Crystal record: HgCd2SeTe2 (Imm2)

This crystal was built from HgZn2SeTe2 (Imm2; itself made from ZnTe by substitution) by replacing Zn by Cd.

Method
The geometry is from PBEsol (VASP, 450 eV cutoff) under symmetry constraints. Single-point runs followed with mBJ (VASP) and PBE (GPAW). Values from the machine-learned potential PET-MAD-S 1.6+D3(BJ) follow a separate relaxation.

Computing times, on virtual CPUs of a shared server
Method | k-points | One run
PBEsol (VASP) | 6×6×6 | not given
PBE (GPAW) | 6×6×6 | 17 min on 2 CPUs
mBJ (VASP) | 6×6×6 | not given
PET-MAD-S 1.6+D3(BJ) | n/a | under 1 s on 1 CPU
One run is the wall time to compute the 6-atom cell from scratch, at fixed geometry with those k-points, plus any analysis of its bands, orbitals and charges, which differs between methods.

Spin-orbit coupling is left out of the properties listed below, though the crystal holds Hg and Te.

Structure
{"space_group": "Imm2 (No. 44)", "abc_angstrom": [4.52, 4.52, 19.005], "angles": [90, 90, 90], "sites": [["Cd", "2a", 0, 0, 0.8409], ["Cd", "2a", 0, 0, 0.1669], ["Se", "2b", 0, 0.5, 0.4155], ["Te", "2b", 0.5, 0, 0.2538], ["Te", "2b", 0, 0.5, 0.0799], ["Hg", "2a", 0, 0, 0.4929]]}

Hg has 2 Se at 2.70 and 2 Te at 2.80 Å.

Properties
Property | Method and value
Band gap (eV) | PBEsol gives 0.00, mBJ gives 1.04, PBE gives 0.13
Formation energy (eV/atom) | PBEsol gives −0.327, PET-MAD-S 1.6+D3(BJ) gives −0.459
Volume per atom (Å³) | PBEsol gives 32.36, PET-MAD-S 1.6+D3(BJ) gives 32.62
Bulk modulus (GPa) | PET-MAD-S 1.6+D3(BJ) gives 43

It has no band gap in PBEsol.

Stability
At 0 K, PET-MAD-S 1.6+D3(BJ) finds no imaginary vibration in a supercell of 24 atoms.